Relaxed structures: Mn3Cu3Sn2

In Mn3Cu3Sn2, every Mn atom was replaced by V or Fe. Each began in the structure of Mn3Cu3Sn2, and the atoms and the lattice relaxed within its symmetry.

Mn3Cu3Sn2 (P-6m2), spin-polarized, relaxed in PBE (Quantum ESPRESSO):
{"group": "P-6m2", "cell": {"a": 5.5, "c": 4.481}, "sites": [["Cu", "3j", 0.1791, 0.3583, 0], ["Mn", "3k", 0.0114, 0.5057, 0.5], ["Sn", "1b", 0, 0, 0.5], ["Sn", "1e", "2/3", "1/3", 0]]}

V3Cu3Sn2 (P-6m2), held on the lattice of Mn3Cu3Sn2, relaxed in PBE (Quantum ESPRESSO):
{"group": "P-6m2", "cell": {"a": 5.5, "c": 4.481}, "sites": [["Cu", "3j", 0.3069, 0.1534, 0], ["Sn", "1c", "1/3", "2/3", 0], ["Sn", "1f", "2/3", "1/3", 0.5], ["V", "3k", 0.1493, 0.2986, 0.5]]}
